Relaxed structures: WMoGeSi3

In WMoGeSi3, every W atom was replaced by V or Zr. Each began in the structure of WMoGeSi3, and the atoms and the lattice relaxed within its symmetry.

ZrMoGeSi3 (Amm2), held on the lattice of WMoGeSi3, relaxed in PBEsol (VASP):
{"group": "Amm2", "cell": {"a": 4.563, "b": 4.56, "c": 7.908}, "sites": [["Ge", "2a", 0, 0, 0.3298], ["Mo", "2a", 0, 0, 0.9997], ["Si", "2a", 0, 0, 0.6716], ["Si", "2b", 0.5, 0, 0.1651], ["Si", "2b", 0.5, 0, 0.8327], ["Zr", "2b", 0.5, 0, 0.5011]]}
